Ba2PbSn3O9 (P4/mmm)

Ba2PbSn3O9 was modelled from Ba2SrTi3O9 (P4/mmm; itself made from BaTiO3 by substitution) by replacing Sr by Pb, then replacing Ti by Sn.

How was it computed?
The geometry is from PBEsol (420 eV cutoff) under symmetry constraints. Values from the machine-learned potential SevenNet-0 follow a separate relaxation.

Computing times, on virtual CPUs of a shared Intel Xeon (Granite Rapids) server
Method | k-points | One run
PBEsol | 8×8×3 | 31 s on 1 CPU
SevenNet-0 | n/a | under 1 s on 1 CPU
One run is the wall time to compute the 15-atom cell from scratch, at fixed geometry with those k-points, plus any analysis of its bands, orbitals and charges, which differs between methods.

A machine-learned potential finds that this structure, once disturbed, distorts and gains at least 6 meV per atom. Spin-orbit coupling is left out of the properties listed below, though the crystal holds Pb.

Where are the atoms?
Tetragonal, P4/mmm (No. 123), with a = 4.107 Å, c = 12.310 Å
O 4i (0, 1/2, 0.3353), 2g (0, 0, 0.1677), 2f (0, 1/2, 0), 1b (0, 0, 1/2)
Sn 2g (0, 0, 0.3353), 1a (0, 0, 0)
Pb 1d (1/2, 1/2, 1/2)
Ba 2h (1/2, 1/2, 0.1682)

Sn has 6 O at 2.03 to 2.06 Å.

What is known of its stability?
At 0 K, SevenNet-0 finds it unstable, with imaginary vibration at the zone centre (down to 85i cm⁻¹).

What does the calculation predict?
Property | Method and value
Band gap (eV) | PBEsol gives 1.06
Formation energy (eV/atom) | PBEsol gives −2.009, SevenNet-0 gives −1.950
Volume per atom (Å³) | PBEsol gives 13.84, SevenNet-0 gives 14.48
Bulk modulus (GPa) | SevenNet-0 gives 140
Harmonic-mean electron mass (m_e) | PBEsol gives 0.210

In PBEsol the gap is indirect; the valence edge is mainly O p; the conduction edge is mainly Sn s and O s.